Relaxed structures: NiAl

In NiAl, one Al atom in 16 was replaced by Ag or Pt. All runs used one cell of 32 atoms, in which the atoms and the lattice relaxed.

NiAl (Pm-3m), relaxed in r2SCAN-L (VASP):
{"group": "Pm-3m", "cell": {"a": 2.868}, "sites": [["Al", "1b", 0.5, 0.5, 0.5], ["Ni", "1a", 0, 0, 0]]}

Ag substituting for Al in NiAl (Pm-3m), 1 in 16, relaxed in r2SCAN (our DFT code):
{"group": "Fm-3m", "cell": {"a": 11.496}, "sites": [["Ag", "4b", 0, 0, 0.5], ["Al", "4a", 0, 0, 0], ["Al", "8c", 0.25, 0.25, 0.25], ["Al", "24d", 0, 0.25, 0.25], ["Al", "24e", 0, 0, 0.2523], ["Ni", "32f", 0.1242, 0.1242, 0.1242], ["Ni", "32f", 0.1299, 0.1299, 0.3701]]}

Ag substituting for Al in NiAl (Pm-3m), 1 in 16, relaxed in PBEsol (our DFT code):
{"group": "Fm-3m", "cell": {"a": 11.489}, "sites": [["Ag", "4b", 0, 0, 0.5], ["Al", "4a", 0, 0, 0], ["Al", "8c", 0.25, 0.25, 0.25], ["Al", "24d", 0, 0.25, 0.25], ["Al", "24e", 0, 0, 0.253], ["Ni", "32f", 0.1242, 0.1242, 0.1242], ["Ni", "32f", 0.1298, 0.1298, 0.3702]]}

Ag substituting for Al in NiAl (Pm-3m), 1 in 16, relaxed in r2SCAN-L (VASP):
{"group": "Fm-3m", "cell": {"a": 11.522}, "sites": [["Ag", "4b", 0, 0, 0.5], ["Al", "4a", 0, 0, 0], ["Al", "8c", 0.25, 0.25, 0.25], ["Al", "24d", 0, 0.25, 0.25], ["Al", "24e", 0, 0, 0.2523], ["Ni", "32f", 0.1241, 0.1241, 0.1241], ["Ni", "32f", 0.13, 0.13, 0.37]]}

Ag substituting for Al in NiAl (Pm-3m), 1 in 16, relaxed in HSE06 (our DFT code):
{"group": "Fm-3m", "cell": {"a": 11.505}, "sites": [["Ag", "4b", 0, 0, 0.5], ["Al", "4a", 0, 0, 0], ["Al", "8c", 0.25, 0.25, 0.25], ["Al", "24d", 0, 0.25, 0.25], ["Al", "24e", 0, 0, 0.254], ["Ni", "32f", 0.1235, 0.1235, 0.1235], ["Ni", "32f", 0.1311, 0.1311, 0.3689]]}

Pt substituting for Al in NiAl (Pm-3m), 1 in 16, relaxed in r2SCAN (our DFT code):
{"group": "Fm-3m", "cell": {"a": 11.48}, "sites": [["Al", "4a", 0, 0, 0], ["Al", "8c", 0.25, 0.25, 0.25], ["Al", "24d", 0, 0.25, 0.25], ["Al", "24e", 0, 0, 0.2557], ["Ni", "32f", 0.1237, 0.1237, 0.1237], ["Ni", "32f", 0.1297, 0.1297, 0.3703], ["Pt", "4b", 0, 0, 0.5]]}

Pt substituting for Al in NiAl (Pm-3m), 1 in 16, relaxed in PBEsol (our DFT code):
{"group": "Fm-3m", "cell": {"a": 11.473}, "sites": [["Al", "4a", 0, 0, 0], ["Al", "8c", 0.25, 0.25, 0.25], ["Al", "24d", 0, 0.25, 0.25], ["Al", "24e", 0, 0, 0.2561], ["Ni", "32f", 0.1237, 0.1237, 0.1237], ["Ni", "32f", 0.1296, 0.1296, 0.3704], ["Pt", "4b", 0, 0, 0.5]]}

Pt substituting for Al in NiAl (Pm-3m), 1 in 16, relaxed in r2SCAN-L (VASP):
{"group": "Fm-3m", "cell": {"a": 11.506}, "sites": [["Al", "4a", 0, 0, 0], ["Al", "8c", 0.25, 0.25, 0.25], ["Al", "24d", 0, 0.25, 0.25], ["Al", "24e", 0, 0, 0.2555], ["Ni", "32f", 0.1236, 0.1236, 0.1236], ["Ni", "32f", 0.1299, 0.1299, 0.3701], ["Pt", "4b", 0, 0, 0.5]]}

Pt substituting for Al in NiAl (Pm-3m), 1 in 16, relaxed in HSE06 (our DFT code):
{"group": "Fm-3m", "cell": {"a": 11.483}, "sites": [["Al", "4a", 0, 0, 0], ["Al", "8c", 0.25, 0.25, 0.25], ["Al", "24d", 0, 0.25, 0.25], ["Al", "24e", 0, 0, 0.2592], ["Ni", "32f", 0.1226, 0.1226, 0.1226], ["Ni", "32f", 0.1314, 0.1314, 0.3686], ["Pt", "4b", 0, 0, 0.5]]}
